Relaxed structures from a DFT study of interstitial Ru in GeSe2 (I-42d)

They can include metastable forms and reference structures, such as a clean host or a free molecule. Learned potentials proposed many of the starting structures, and made any amorphous part.

A periodic cell (Ge16RuSe32, charge -1, net moment 1 μB), relaxed in HSE06:
49
Lattice="-11.5864 0 0 0 -11.5864 0 -5.7932 -5.7932 9.6418" pbc="T T T"
Ge -5.79 -11.572 0
Ge -0.287 -0.171 0.082
Se -1.476 -6.529 1.149
Se -10.368 -10.314 1.2
Se -4.329 -10.165 1.211
Se -7.148 -7.237 1.156
Se -9.602 -4.618 1.173
Ru -1.829 -3.942 1.205
Se -7.179 -1.467 1.217
Se -4.314 -4.446 1.421
Se -1.819 -1.399 1.371
Ge -11.367 -3.372 2.131
Ge -11.765 -8.651 2.277
Ge -5.761 -8.701 2.391
Ge -5.735 -2.829 2.477
Se -10.343 -13.219 3.392
Se -10.172 -7.3 3.51
Se -7.245 -10.089 3.587
Se -4.315 -7.288 3.615
Se -4.301 -13.051 3.741
Se -13.024 -10.117 3.736
Se -13.213 -4.455 3.667
Se -7.205 -4.233 3.684
Ge -8.727 -8.64 4.745
Ge -8.782 -14.393 4.75
Ge -14.502 -8.722 4.876
Ge -14.479 -2.96 4.928
Se -10.179 -4.304 5.935
Se -12.951 -13.085 6.007
Se -7.312 -12.962 5.965
Se -10.081 -10.108 6.019
Se -7.315 -7.184 5.965
Se -4.295 -10.231 6.061
Se -13.159 -7.265 6.165
Se -4.398 -4.296 6.209
Ge -14.362 -11.649 7.194
Ge -8.75 -5.73 7.162
Ge -8.575 -11.42 7.274
Ge -14.622 -5.841 7.361
Se -15.885 -13.08 8.288
Se -10.234 -7.175 8.304
Se -7.266 -15.971 8.381
Se -12.919 -10.169 8.358
Se -13.139 -15.987 8.535
Se -9.977 -12.913 8.456
Se -7.025 -9.913 8.464
Se -16.082 -7.296 8.513
Ge -17.078 -11.484 9.55
Ge -11.502 -11.564 9.632

A periodic cell (Ge16RuSe32, charge -2), relaxed in HSE06:
49
Lattice="-11.5864 0 0 0 -11.5864 0 -5.7932 -5.7932 9.6418" pbc="T T T"
Ge -11.217 -5.857 0.002
Ge -0.071 -0.205 0.035
Ge -5.795 -5.754 0.055
Ru -0.367 -3.626 0.277
Se -1.273 -7.267 1.027
Se -10.184 -10.26 1.13
Se -4.382 -10.099 1.195
Se -7.21 -1.405 1.165
Se -7.219 -7.196 1.267
Se -4.407 -4.317 1.315
Se -1.583 -1.538 1.267
Se -9.85 -4.586 1.525
Ge -11.597 -8.775 2.299
Ge -5.777 -8.661 2.432
Ge -11.547 -3.055 2.517
Ge -5.79 -2.781 2.458
Se -13.089 -10.158 3.495
Se -10.162 -7.348 3.506
Se -10.157 -13.067 3.602
Se -4.262 -12.995 3.611
Se -7.211 -10.105 3.623
Se -4.321 -7.276 3.662
Se -7.162 -4.202 3.747
Se -13.001 -4.391 3.799
Ge -14.409 -8.7 4.827
Ge -8.745 -8.717 4.779
Ge -14.479 -14.493 4.864
Ge -8.688 -14.392 4.895
Se -10.225 -10.219 5.801
Se -7.371 -7.078 5.798
Se -12.961 -13.005 5.927
Se -4.247 -10.177 6.02
Se -13.064 -7.23 6.011
Se -4.301 -4.297 6.061
Se -10.143 -4.239 6.085
Se -7.318 -12.934 6.154
Ge -14.372 -11.62 7.189
Ge -8.73 -5.761 7.213
Ge -8.785 -11.414 7.274
Ge -14.659 -5.959 7.431
Se -7.814 -9.529 8.185
Se -12.983 -15.937 8.283
Se -15.738 -13.135 8.346
Se -7.155 -16.052 8.386
Se -12.997 -10.148 8.424
Se -10.131 -12.948 8.501
Se -10.134 -7.182 8.469
Se -16.291 -7.823 8.79
Ge -11.617 -17.284 9.577

A periodic cell (Ge16RuSe32, charge -3, net moment 1 μB), relaxed in HSE06:
49
Lattice="-11.5864 0 0 0 -11.5864 0 -5.7932 -5.7932 9.6418" pbc="T T T"
Ge -11.764 -5.527 0.469
Se -10.321 -10.381 0.999
Ru -1.682 -3.582 1.032
Se -7.071 -1.403 1.025
Se -4.209 -4.371 1.138
Se -1.445 -7.488 1.224
Se -4.249 -10.173 1.302
Se -7.138 -7.18 1.307
Se -1.867 -1.171 1.511
Se -9.791 -4.852 1.652
Ge -11.297 -3.182 2.246
Ge -5.641 -2.803 2.29
Ge -11.647 -8.966 2.364
Ge -5.735 -8.723 2.424
Se -10.231 -13.072 3.481
Se -10.17 -7.541 3.507
Se -13.178 -4.358 3.503
Se -7.106 -4.21 3.47
Se -7.197 -10.194 3.562
Se -4.307 -13.02 3.656
Se -4.343 -7.301 3.691
Se -13.072 -10.221 3.772
Ge -8.622 -14.367 4.68
Ge -8.724 -8.856 4.794
Ge -14.4 -8.629 4.928
Ge -2.951 -2.957 4.879
Se -7.329 -7.171 5.707
Se -10.081 -4.341 5.705
Se -7.289 -13.065 6.05
Se -4.296 -10.133 6.002
Se -13.186 -13.063 6.144
Se -10.021 -10.302 6.057
Se -13.137 -7.14 6.176
Se -4.326 -4.283 6.206
Ge -8.716 -5.762 7.007
Ge -14.635 -11.619 7.358
Ge -8.47 -11.487 7.575
Ge -14.567 -5.738 7.679
Se -7.279 -15.973 8.237
Se -12.717 -15.732 8.282
Se -10.243 -13.113 8.294
Se -10.128 -7.154 8.268
Se -6.755 -9.285 8.393
Se -16.497 -7.549 8.399
Se -16.349 -12.766 8.491
Se -13.059 -10.22 8.473
Ge -11.458 -17.23 9.526
Ge -11.519 -11.668 9.569
Ge -6.174 -5.984 9.626

A periodic cell (Ge16RuSe32, charge -4), relaxed in HSE06:
49
Lattice="-11.5864 0 0 0 -11.5864 0 -5.7932 -5.7932 9.6418" pbc="T T T"
Ge -11.841 -5.54 0.528
Se -10.342 -10.451 0.99
Se -7.03 -1.405 1.013
Ru -1.622 -3.596 1.077
Se -1.454 -7.598 1.234
Se -4.127 -4.387 1.195
Se -4.222 -10.193 1.31
Se -7.115 -7.156 1.296
Se -1.966 -1.142 1.446
Se -9.792 -4.922 1.693
Ge -11.24 -3.188 2.207
Ge -5.584 -2.793 2.285
Ge -11.667 -9.057 2.374
Ge -5.717 -8.717 2.389
Se -10.179 -13.074 3.454
Se -7.195 -10.179 3.526
Se -10.199 -7.596 3.485
Se -13.184 -4.33 3.528
Se -7.073 -4.188 3.458
Se -4.307 -13.016 3.707
Se -4.321 -7.315 3.676
Se -13.075 -10.282 3.832
Ge -8.598 -14.364 4.678
Ge -8.706 -8.841 4.78
Ge -14.391 -8.646 4.935
Ge -2.957 -2.972 4.917
Se -7.329 -7.095 5.594
Se -10.093 -4.317 5.687
Se -7.267 -13.051 6.043
Se -4.312 -10.108 6.026
Se -9.993 -10.285 6.057
Se -13.22 -13.065 6.211
Se -13.145 -7.143 6.182
Se -4.343 -4.277 6.26
Ge -8.716 -5.753 6.962
Ge -14.669 -11.599 7.395
Ge -8.434 -11.457 7.577
Ge -14.575 -5.745 7.719
Se -7.299 -15.964 8.201
Se -10.122 -7.157 8.218
Se -12.692 -15.733 8.28
Se -10.236 -13.064 8.285
Se -6.852 -9.191 8.339
Se -16.569 -7.575 8.384
Se -16.4 -12.731 8.517
Se -13.073 -10.201 8.492
Ge -11.424 -17.233 9.506
Ge -11.486 -11.613 9.584
Ge -6.24 -6.002 9.6

A periodic cell (Ge16RuSe32, charge +4), relaxed in HSE06:
49
Lattice="-11.5864 0 0 0 -11.5864 0 -5.7932 -5.7932 9.6418" pbc="T T T"
Ge -11.573 -5.731 0.056
Ge -5.784 -0.11 0.127
Ru -2.853 -2.953 0.349
Se -1.456 -7.213 1.148
Se -10.115 -4.243 1.135
Se -10.167 -10.204 1.213
Se -4.34 -10.188 1.212
Se -7.246 -7.192 1.231
Se -7.271 -1.574 1.19
Se -1.378 -1.345 1.317
Se -4.422 -4.472 1.356
Ge -11.594 -8.659 2.342
Ge -5.806 -8.724 2.375
Ge -11.506 -2.935 2.485
Ge -5.873 -2.866 2.554
Se -13.149 -4.33 3.421
Se -7.282 -10.169 3.518
Se -10.131 -7.225 3.508
Se -4.32 -13.036 3.585
Se -13.017 -10.101 3.555
Se -4.379 -7.276 3.581
Se -10.116 -13.073 3.696
Se -7.207 -4.366 3.766
Ge -8.714 -8.702 4.668
Ge -2.898 -8.681 4.771
Ge -14.478 -2.897 4.815
Ge -8.718 -14.536 4.912
Se -10.265 -10.023 5.91
Se -7.195 -7.387 5.941
Se -13.043 -13.04 6.005
Se -4.343 -10.13 5.957
Se -13.022 -7.245 5.953
Se -10.149 -4.477 6.05
Se -4.296 -4.334 6.042
Se -7.328 -12.99 6.087
Ge -8.914 -11.537 7.051
Ge -8.58 -5.912 7.106
Ge -14.518 -11.583 7.15
Ge -14.433 -5.815 7.175
Se -16.074 -12.93 8.336
Se -13.047 -10.143 8.345
Se -15.95 -7.226 8.348
Se -12.859 -16.096 8.389
Se -7.362 -15.963 8.397
Se -10.081 -13.001 8.448
Se -7.399 -9.988 8.458
Se -9.992 -7.472 8.507
Ge -5.732 -5.682 9.445
Ge -11.697 -11.661 9.489

A periodic cell (Ge16RuSe32, net moment 2 μB), relaxed in HSE06:
49
Lattice="-11.5864 0 0 0 -11.5864 0 -5.7932 -5.7932 9.6418" pbc="T T T"
Ge -11.334 -5.957 0.047
Se -1.926 -1.03 1.109
Se -10.232 -10.171 1.185
Se -4.368 -10.152 1.224
Se -1.333 -7.26 1.22
Se -7.165 -7.191 1.207
Ru -1.962 -3.431 1.201
Se -7.219 -1.432 1.181
Se -9.784 -4.74 1.326
Se -4.367 -4.354 1.373
Ge -11.414 -3.238 2.118
Ge -5.792 -8.693 2.415
Ge -11.583 -8.75 2.471
Ge -5.802 -2.791 2.471
Se -10.273 -13.147 3.357
Se -13.115 -4.495 3.523
Se -7.264 -10.107 3.602
Se -4.342 -7.286 3.636
Se -4.294 -13.056 3.701
Se -13.044 -10.14 3.698
Se -10.174 -7.318 3.71
Se -7.237 -4.236 3.657
Ge -8.788 -14.39 4.733
Ge -14.441 -3.004 4.808
Ge -14.503 -8.705 4.872
Ge -8.667 -8.692 4.875
Se -7.307 -12.955 5.929
Se -10.175 -4.3 5.912
Se -12.976 -13.109 5.95
Se -7.269 -7.197 6.039
Se -4.294 -10.219 6.053
Se -13.124 -7.276 6.145
Se -4.352 -4.361 6.051
Se -10.054 -10.116 6.162
Ge -14.403 -11.688 7.179
Ge -8.729 -5.699 7.161
Ge -8.59 -11.539 7.331
Ge -14.582 -5.824 7.313
Se -7.239 -15.823 8.243
Se -10.288 -7.115 8.245
Se -15.871 -13.167 8.293
Se -12.964 -10.211 8.357
Se -13.154 -15.932 8.494
Se -16.076 -7.209 8.519
Se -9.972 -13.001 8.564
Se -7.009 -10.17 8.609
Ge -11.618 -17.322 9.616
Ge -5.995 -17.312 9.625
Ge -11.516 -11.575 9.624

A periodic cell (Ge16RuSe32, charge -2, net moment 2 μB), relaxed in HSE06:
49
Lattice="-11.5864 0 0 0 -11.5864 0 -5.7932 -5.7932 9.6418" pbc="T T T"
Ge -5.804 -5.782 0.052
Ru -0.233 -3.586 0.152
Se -10.181 -10.287 1.035
Se -1.294 -7.307 0.994
Se -7.195 -1.362 1.141
Se -7.193 -7.203 1.331
Se -4.402 -4.322 1.276
Se -1.553 -1.468 1.303
Se -4.308 -10.139 1.376
Se -9.917 -4.63 1.549
Ge -11.589 -8.808 2.256
Ge -5.803 -2.799 2.419
Ge -5.746 -8.656 2.511
Ge -11.582 -3.017 2.468
Se -13.076 -10.128 3.52
Se -10.169 -7.373 3.479
Se -10.156 -13.061 3.565
Se -4.283 -13.04 3.629
Se -7.214 -10.118 3.656
Se -4.322 -7.231 3.735
Se -13.015 -4.394 3.74
Se -7.191 -4.224 3.692
Ge -8.702 -14.417 4.844
Ge -8.784 -8.752 4.784
Ge -14.377 -8.638 4.887
Ge -14.502 -2.959 4.873
Se -10.244 -10.253 5.847
Se -12.99 -13.038 5.92
Se -7.397 -7.164 5.853
Se -4.223 -10.17 6.019
Se -10.15 -4.279 6.003
Se -7.318 -12.974 6.118
Se -13.021 -7.239 6.128
Se -4.235 -4.379 6.138
Ge -14.376 -11.63 7.198
Ge -8.745 -5.761 7.199
Ge -8.794 -11.499 7.27
Ge -14.465 -5.832 7.654
Se -12.72 -15.713 8.309
Se -15.76 -13.147 8.337
Se -7.91 -9.638 8.342
Se -7.251 -15.973 8.382
Se -10.212 -13.015 8.445
Se -16.489 -7.676 8.379
Se -13.015 -10.156 8.45
Se -10.139 -7.145 8.495
Ge -11.547 -17.195 9.637
Ge -17.062 -11.662 9.612
Ge -5.923 -5.956 9.58

A periodic cell (Ge16RuSe32, charge -4, net moment 2 μB), relaxed in HSE06:
49
Lattice="-11.5864 0 0 0 -11.5864 0 -5.7932 -5.7932 9.6418" pbc="T T T"
Ge -5.795 -5.996 0.078
Ge -11.768 -5.514 0.558
Se -4.046 -4.104 0.888
Se -10.325 -10.349 1.004
Se -7.035 -1.39 1.013
Ru -1.608 -3.494 1.096
Se -7.37 -7.482 1.228
Se -4.294 -10.194 1.308
Se -1.46 -7.486 1.279
Se -1.901 -1.091 1.506
Se -9.74 -4.92 1.728
Ge -11.131 -3.119 2.185
Ge -5.488 -2.755 2.21
Ge -11.675 -8.984 2.4
Ge -5.853 -8.795 2.411
Se -6.97 -4.18 3.386
Se -10.054 -13.04 3.451
Se -13.101 -4.276 3.547
Se -10.209 -7.587 3.586
Se -4.421 -7.324 3.609
Se -4.302 -12.977 3.713
Se -7.213 -10.268 3.674
Se -13.129 -10.235 3.783
Ge -8.489 -14.371 4.655
Ge -8.744 -8.902 4.859
Ge -14.474 -8.623 4.897
Ge -2.938 -2.937 4.886
Se -10.008 -4.324 5.626
Se -7.323 -7.186 5.694
Se -4.364 -10.12 5.984
Se -7.253 -13.061 6.108
Se -10.059 -10.321 6.131
Se -13.187 -7.132 6.121
Se -13.229 -13.045 6.201
Se -4.334 -4.275 6.193
Ge -8.691 -5.74 6.975
Ge -14.69 -11.578 7.378
Ge -8.555 -11.566 7.66
Ge -14.571 -5.729 7.655
Se -7.27 -15.951 8.223
Se -12.67 -15.769 8.159
Se -10.096 -7.142 8.218
Se -10.335 -13.185 8.259
Se -6.771 -9.243 8.437
Se -16.517 -7.533 8.394
Se -16.407 -12.729 8.515
Se -13.102 -10.287 8.512
Ge -11.451 -17.241 9.479
Ge -6.183 -5.955 9.631

A periodic cell (Ge16RuSe32, charge -4), relaxed in HSE06:
49
Lattice="-11.5864 0 0 0 -11.5864 0 -5.7932 -5.7932 9.6418" pbc="T T T"
Ge -5.848 -11.631 0.295
Se -10.358 -10.306 0.77
Se -1.253 -7.182 0.916
Se -9.972 -4.321 1.078
Ru -3.063 -2.793 1.079
Se -7.199 -7.371 1.218
Se -1.19 -1.21 1.247
Se -4.383 -10.213 1.491
Se -4.783 -4.526 1.522
Se -7.432 -1.369 1.459
Ge -11.652 -8.825 2.076
Ge -11.275 -2.808 2.208
Ge -5.761 -8.655 2.61
Ge -6.134 -2.883 2.696
Se -1.722 -4.133 2.788
Se -4.093 -13.246 3.101
Se -10.089 -7.375 3.204
Se -13.066 -10.036 3.503
Se -10.059 -13.061 3.719
Se -7.301 -10.062 3.712
Se -4.401 -7.319 3.922
Se -7.192 -4.04 4.359
Ge -14.335 -2.991 4.634
Ge -8.835 -8.603 4.76
Ge -14.316 -8.668 5.186
Ge -8.926 -14.293 5.578
Se -12.426 -6.839 5.619
Se -12.873 -13.073 5.69
Se -10.656 -4.883 5.833
Se -4.314 -10.525 5.864
Se -10.261 -9.999 6.003
Se -3.973 -4.491 5.952
Se -7.498 -7.158 6.09
Se -7.201 -12.47 6.254
Ge -14.443 -11.922 7.093
Ge -13.959 -5.875 7.135
Ge -9.096 -5.868 7.316
Ge -8.701 -11.099 7.433
Se -15.2 -7.517 8.054
Se -13.1 -10.308 8.256
Se -10.032 -12.835 8.414
Se -7.958 -15.811 8.469
Se -15.404 -13.447 8.521
Se -12.915 -15.957 8.65
Ge -5.935 -5.846 8.808
Se -7.573 -9.632 8.869
Se -10.238 -7.451 8.862
Ge -5.568 -11.618 9.046
Ge -11.719 -11.672 9.551

A periodic cell (Ge16RuSe32, charge +2), relaxed in DD-RSH-CAM:
49
Lattice="-11.5864 0 0 0 -11.5864 0 -5.7932 -5.7932 9.6418" pbc="T T T"
Ge -5.884 -11.421 0.119
Ge -11.5 -5.969 0.154
Se -4.15 -4.223 0.885
Se -1.639 -1.571 0.909
Se -7.196 -1.481 1.139
Se -10.184 -4.322 1.168
Se -10.281 -10.23 1.316
Se -7.096 -7.154 1.26
Se -4.389 -10.144 1.394
Se -1.409 -7.26 1.414
Ge -5.64 -2.855 2.244
Ge -11.731 -2.939 2.274
Ge -5.789 -8.634 2.549
Ge -11.58 -8.729 2.6
Se -7.148 -4.33 3.338
Se -10.219 -13.052 3.368
Se -4.305 -13.045 3.578
Se -13.093 -4.342 3.576
Se -7.272 -10.074 3.734
Se -12.978 -10.136 3.847
Se -10.101 -7.264 3.769
Se -4.364 -7.252 3.795
Ge -8.661 -2.888 4.463
Ge -2.91 -2.905 4.819
Ge -14.499 -8.707 4.97
Ge -8.672 -8.669 4.997
Se -7.301 -12.999 5.697
Se -10.028 -4.329 5.722
Se -13.068 -13.071 6.037
Se -4.341 -4.333 6.027
Se -4.336 -10.202 6.111
Se -13.097 -7.238 6.158
Se -9.925 -9.844 6.715
Se -7.411 -7.525 6.727
Ge -8.67 -11.85 7.195
Ge -8.682 -5.526 7.205
Ge -14.5 -11.676 7.286
Ge -14.494 -5.71 7.291
Se -7.023 -10.492 8.244
Se -10.342 -6.895 8.214
Se -10.126 -13.202 8.419
Se -13.023 -10.235 8.445
Se -13.071 -15.818 8.488
Se -7.254 -15.756 8.451
Se -15.878 -13.151 8.537
Se -15.941 -7.128 8.507
Ru -8.678 -8.69 8.606
Ge -5.906 -17.324 9.6
Ge -11.479 -11.623 9.551

A periodic cell (Ge16RuSe32, charge +1, net moment 1 μB), relaxed in DD-RSH-CAM:
49
Lattice="-11.5864 0 0 0 -11.5864 0 -5.7932 -5.7932 9.6418" pbc="T T T"
Ge -11.506 -5.951 0.11
Ge -5.907 -11.502 0.233
Se -3.901 -4.294 0.739
Se -1.663 -1.597 0.863
Se -6.983 -7.073 1.248
Se -10.22 -4.31 1.162
Se -10.293 -10.232 1.265
Se -7.231 -1.454 1.349
Se -4.36 -10.143 1.375
Se -1.422 -7.236 1.373
Ge -5.66 -3.018 2.347
Ge -11.779 -2.939 2.271
Ge -11.579 -8.709 2.539
Ge -5.735 -8.613 2.517
Se -10.316 -13.06 3.41
Se -7.388 -4.402 3.471
Se -13.148 -4.318 3.586
Se -4.382 -13.032 3.681
Se -7.236 -10.035 3.703
Se -10.086 -7.245 3.685
Se -12.948 -10.107 3.827
Se -4.322 -7.246 3.796
Ge -8.837 -2.956 4.545
Ge -2.928 -14.429 4.843
Ge -8.66 -8.634 4.938
Ge -14.45 -8.68 4.974
Se -7.359 -13.04 5.607
Se -10.25 -4.282 5.897
Se -13.036 -13.08 6.085
Se -4.27 -10.175 6.133
Se -4.316 -4.321 6.059
Se -13.055 -7.209 6.162
Se -7.426 -7.414 6.626
Se -9.882 -9.841 6.655
Ge -8.65 -11.876 7.133
Ge -8.799 -5.52 7.23
Ge -14.431 -11.642 7.318
Ge -14.476 -5.707 7.312
Se -6.959 -10.508 8.118
Se -10.148 -13.228 8.295
Se -10.349 -6.967 8.296
Se -7.301 -15.776 8.447
Se -15.831 -13.123 8.548
Se -12.954 -10.215 8.485
Ru -8.593 -8.722 8.525
Se -15.948 -7.138 8.483
Se -13.044 -15.87 8.562
Ge -11.324 -11.588 9.521
Ge -5.926 -5.755 9.566

A periodic cell (Ge16RuSe32), relaxed in DD-RSH-CAM:
49
Lattice="-11.5864 0 0 0 -11.5864 0 -5.7932 -5.7932 9.6418" pbc="T T T"
Ge -0.338 -0.157 0.084
Se -10.479 -10.122 1.14
Se -7.161 -7.249 1.131
Se -1.352 -6.869 1.102
Se -4.353 -10.162 1.209
Se -9.593 -4.671 1.222
Ru -1.776 -3.985 1.248
Se -7.171 -1.474 1.216
Se -4.329 -4.437 1.368
Se -1.809 -1.479 1.389
Ge -11.325 -3.381 2.178
Ge -5.784 -8.699 2.381
Ge -11.703 -8.546 2.395
Ge -5.727 -2.836 2.469
Se -10.3 -13.214 3.389
Se -7.289 -10.099 3.54
Se -13.111 -9.976 3.604
Se -10.163 -7.242 3.609
Se -4.402 -7.241 3.621
Se -4.303 -13.055 3.734
Se -13.166 -4.461 3.701
Se -7.19 -4.243 3.675
Ge -8.75 -14.397 4.749
Ge -8.705 -8.677 4.774
Ge -2.983 -8.633 4.876
Ge -14.473 -2.957 4.913
Se -10.171 -4.293 5.921
Se -12.956 -13.053 5.951
Se -7.285 -12.967 5.963
Se -4.289 -10.229 6.008
Se -7.328 -7.187 5.966
Se -10.073 -10.112 6.055
Se -13.192 -7.253 6.184
Se -4.392 -4.289 6.193
Ge -14.35 -11.625 7.162
Ge -8.787 -5.748 7.156
Ge -8.576 -11.47 7.27
Ge -14.626 -5.801 7.386
Se -15.855 -13.079 8.246
Se -12.907 -10.166 8.342
Se -10.262 -7.182 8.306
Se -7.315 -15.985 8.38
Se -13.141 -15.953 8.542
Se -9.958 -12.939 8.488
Se -7.002 -10.001 8.478
Se -16.047 -7.242 8.61
Ge -11.603 -17.358 9.635
Ge -11.514 -11.583 9.614
Ge -17.026 -11.524 9.555

A periodic cell (Ge16RuSe32, charge -1, net moment 1 μB), relaxed in DD-RSH-CAM:
49
Lattice="-11.5864 0 0 0 -11.5864 0 -5.7932 -5.7932 9.6418" pbc="T T T"
Ge -0.271 -0.165 0.073
Se -10.349 -10.325 1.203
Se -4.339 -10.161 1.208
Se -7.15 -7.237 1.158
Se -1.467 -6.54 1.164
Se -9.621 -4.611 1.17
Ru -1.821 -3.953 1.212
Se -7.179 -1.464 1.214
Se -4.334 -4.429 1.395
Se -1.791 -1.397 1.36
Ge -11.368 -3.357 2.141
Ge -11.755 -8.675 2.279
Ge -5.761 -8.696 2.39
Ge -5.743 -2.827 2.478
Se -10.329 -13.215 3.403
Se -10.181 -7.315 3.517
Se -7.244 -10.081 3.586
Se -4.31 -7.291 3.611
Se -4.304 -13.056 3.738
Se -13.024 -10.114 3.747
Se -13.211 -4.455 3.675
Se -7.203 -4.232 3.69
Ge -8.721 -8.637 4.748
Ge -8.778 -14.391 4.756
Ge -14.476 -14.543 4.924
Ge -14.502 -8.719 4.878
Se -10.175 -4.303 5.934
Se -12.969 -13.079 6.018
Se -7.301 -12.962 5.963
Se -10.069 -10.105 6.026
Se -7.317 -7.177 5.965
Se -4.295 -10.225 6.056
Se -13.166 -7.254 6.159
Se -4.395 -4.297 6.195
Ge -14.382 -11.648 7.202
Ge -8.749 -5.726 7.165
Ge -8.574 -11.434 7.268
Ge -14.623 -5.833 7.358
Se -15.904 -13.082 8.287
Se -10.225 -7.169 8.314
Se -7.268 -15.971 8.387
Se -12.921 -10.18 8.355
Se -7.025 -9.934 8.437
Se -13.144 -15.988 8.541
Se -9.979 -12.917 8.453
Se -16.08 -7.297 8.501
Ge -11.587 -17.364 9.64
Ge -11.508 -11.574 9.626
Ge -17.091 -11.483 9.558

A periodic cell (Ge16RuSe32, charge -2), relaxed in DD-RSH-CAM:
49
Lattice="-11.5864 0 0 0 -11.5864 0 -5.7932 -5.7932 9.6418" pbc="T T T"
Ge -0.075 -0.253 0.02
Ge -5.798 -5.747 0.06
Ru -0.408 -3.655 0.318
Se -1.26 -7.292 0.995
Se -10.194 -10.293 1.102
Se -4.37 -10.098 1.198
Se -7.205 -1.395 1.155
Se -7.212 -7.198 1.268
Se -4.404 -4.314 1.317
Se -1.581 -1.536 1.326
Se -9.887 -4.588 1.569
Ge -11.594 -8.798 2.277
Ge -5.768 -8.66 2.428
Ge -5.792 -2.776 2.449
Ge -11.544 -3.024 2.549
Se -13.096 -10.145 3.497
Se -10.164 -7.368 3.479
Se -10.132 -13.05 3.612
Se -4.277 -12.98 3.603
Se -7.206 -10.106 3.609
Se -4.324 -7.272 3.664
Se -7.164 -4.19 3.739
Se -13.004 -4.382 3.791
Ge -14.491 -14.482 4.847
Ge -14.404 -8.681 4.834
Ge -8.75 -8.729 4.757
Ge -8.672 -14.388 4.905
Se -10.227 -10.219 5.797
Se -7.388 -7.087 5.774
Se -12.971 -13.008 5.925
Se -4.233 -10.184 6.01
Se -13.071 -7.209 6.015
Se -4.286 -4.277 6.064
Se -10.124 -4.234 6.094
Se -7.306 -12.926 6.159
Ge -14.357 -11.611 7.191
Ge -8.729 -5.777 7.21
Ge -8.785 -11.408 7.267
Ge -14.66 -5.934 7.464
Se -7.841 -9.536 8.201
Se -12.95 -15.912 8.264
Se -7.143 -16.08 8.379
Se -15.716 -13.127 8.355
Se -12.993 -10.135 8.429
Se -10.14 -12.93 8.494
Se -10.135 -7.179 8.478
Se -16.339 -7.892 8.795
Ge -11.614 -17.268 9.573
Ge -17.003 -11.652 9.634

A periodic cell (Ge16RuSe32, charge -3, net moment 1 μB), relaxed in DD-RSH-CAM:
49
Lattice="-11.5864 0 0 0 -11.5864 0 -5.7932 -5.7932 9.6418" pbc="T T T"
Ge -11.777 -5.525 0.47
Se -10.316 -10.381 1.002
Ru -1.677 -3.575 1.031
Se -7.076 -1.4 1.026
Se -4.242 -4.364 1.112
Se -1.444 -7.498 1.224
Se -4.249 -10.168 1.297
Se -7.142 -7.187 1.315
Se -1.854 -1.159 1.511
Se -9.802 -4.85 1.647
Ge -11.295 -3.174 2.243
Ge -5.652 -2.806 2.286
Ge -11.644 -8.968 2.364
Ge -5.731 -8.723 2.426
Se -10.219 -13.073 3.482
Se -10.166 -7.543 3.504
Se -13.163 -4.342 3.513
Se -7.112 -4.199 3.477
Se -4.311 -13.031 3.646
Se -7.194 -10.187 3.563
Se -4.337 -7.301 3.688
Se -13.065 -10.215 3.781
Ge -8.627 -14.368 4.694
Ge -8.723 -8.854 4.795
Ge -14.4 -8.63 4.93
Ge -2.949 -2.953 4.878
Se -7.329 -7.172 5.708
Se -10.09 -4.343 5.711
Se -4.295 -10.135 5.997
Se -13.186 -13.062 6.144
Se -7.28 -13.069 6.053
Se -10.016 -10.297 6.061
Se -13.141 -7.143 6.182
Se -4.324 -4.289 6.191
Ge -8.713 -5.76 7.002
Ge -14.646 -11.626 7.354
Ge -8.463 -11.488 7.569
Ge -14.572 -5.736 7.674
Se -7.275 -15.981 8.238
Se -12.722 -15.742 8.287
Se -10.244 -13.101 8.299
Se -10.126 -7.145 8.267
Se -6.731 -9.295 8.397
Se -16.495 -7.554 8.404
Se -16.35 -12.768 8.497
Se -13.066 -10.231 8.465
Ge -11.458 -17.232 9.531
Ge -11.539 -11.676 9.568
Ge -6.167 -5.982 9.629

A periodic cell (Ge16RuSe32, charge -4), relaxed in DD-RSH-CAM:
49
Lattice="-11.5864 0 0 0 -11.5864 0 -5.7932 -5.7932 9.6418" pbc="T T T"
Ge -11.836 -5.547 0.534
Se -10.348 -10.446 0.987
Se -7.017 -1.395 1.012
Ru -1.608 -3.593 1.078
Se -1.45 -7.606 1.237
Se -4.173 -4.377 1.162
Se -4.226 -10.191 1.302
Se -7.114 -7.173 1.31
Se -1.963 -1.134 1.436
Se -9.786 -4.93 1.697
Ge -11.22 -3.185 2.19
Ge -5.597 -2.791 2.293
Ge -11.667 -9.061 2.381
Ge -5.706 -8.72 2.4
Se -10.162 -13.081 3.444
Se -7.186 -10.181 3.53
Se -10.199 -7.604 3.491
Se -13.177 -4.316 3.534
Se -7.073 -4.18 3.475
Se -4.315 -13.011 3.704
Se -4.309 -7.303 3.671
Se -13.067 -10.277 3.848
Ge -8.597 -14.357 4.692
Ge -8.701 -8.848 4.78
Ge -14.393 -8.645 4.935
Ge -2.964 -2.973 4.908
Se -7.339 -7.089 5.591
Se -10.091 -4.313 5.692
Se -4.305 -10.111 6.027
Se -7.261 -13.052 6.056
Se -9.991 -10.287 6.053
Se -13.235 -13.061 6.199
Se -13.151 -7.145 6.18
Se -4.331 -4.284 6.259
Ge -8.723 -5.752 6.964
Ge -14.673 -11.603 7.398
Ge -8.438 -11.462 7.577
Ge -14.566 -5.741 7.726
Se -7.297 -15.966 8.191
Se -10.128 -7.163 8.212
Se -12.699 -15.726 8.286
Se -10.242 -13.062 8.291
Se -6.848 -9.195 8.335
Se -16.574 -7.571 8.381
Se -16.387 -12.742 8.529
Se -13.078 -10.201 8.484
Ge -11.422 -17.228 9.493
Ge -11.513 -11.626 9.58
Ge -6.242 -5.997 9.596
